Relaxed structures: ScIn2AlO6

The Sc and In atoms of ScIn2AlO6 were arranged in different patterns on the sites that they share. All patterns used one cell of 20 atoms with 6 of these sites, and the atoms and the lattice relaxed.

ScIn2AlO6 (R3), R3 order with 42% unlike pairs, relaxed in PBEsol (GPAW):
{"group": "R3", "cell": {"a": 5.276, "c": 14.053}, "sites": [["Al", "3a", 0, 0, 0.3483], ["In", "3a", 0, 0, 0.1362], ["In", "3a", 0, 0, 0.859], ["O", "9b", 0.0005, 0.2866, 0.2566], ["O", "9b", 0.0424, 0.7044, 0.4137], ["Sc", "3a", 0, 0, 0.6454]]}

ScIn2AlO6 (R3), R3 order with 100% unlike pairs, relaxed in PBEsol (GPAW):
{"group": "R3", "cell": {"a": 5.271, "c": 13.984}, "sites": [["Al", "3a", 0, 0, 0.6512], ["In", "3a", 0, 0, 0.3605], ["In", "3a", 0, 0, 0.8657], ["O", "9b", 0.0013, 0.621, 0.9159], ["O", "9b", 0.027, 0.2997, 0.7431], ["Sc", "3a", 0, 0, 0.1457]]}

ScIn2AlO6 (R3), R3 order with 58% unlike pairs, relaxed in PBEsol (GPAW):
{"group": "R3", "cell": {"a": 5.291, "c": 14.005}, "sites": [["Al", "3a", 0, 0, 0.3502], ["In", "3a", 0, 0, 0.6427], ["In", "3a", 0, 0, 0.8573], ["O", "9b", 0.0016, 0.6393, 0.0823], ["O", "9b", 0.0589, 0.3848, 0.9212], ["Sc", "3a", 0, 0, 0.1392]]}

ScIn2AlO6 (R3), R3 order with 46% unlike pairs, relaxed in PBEsol (GPAW):
{"group": "R3", "cell": {"a": 5.276, "c": 28.038}, "sites": [["Al", "3a", 0, 0, 0.3264], ["Al", "3a", 0, 0, 0.8249], ["In", "3a", 0, 0, 0.1786], ["In", "3a", 0, 0, 0.4318], ["In", "3a", 0, 0, 0.5719], ["In", "3a", 0, 0, 0.9329], ["O", "9b", 0.0446, 0.3384, 0.2936], ["O", "9b", 0.045, 0.3345, 0.7908], ["O", "9b", 0.0493, 0.6821, 0.0382], ["O", "9b", 0.0584, 0.6788, 0.5383], ["Sc", "3a", 0, 0, 0.0715], ["Sc", "3a", 0, 0, 0.6791]]}
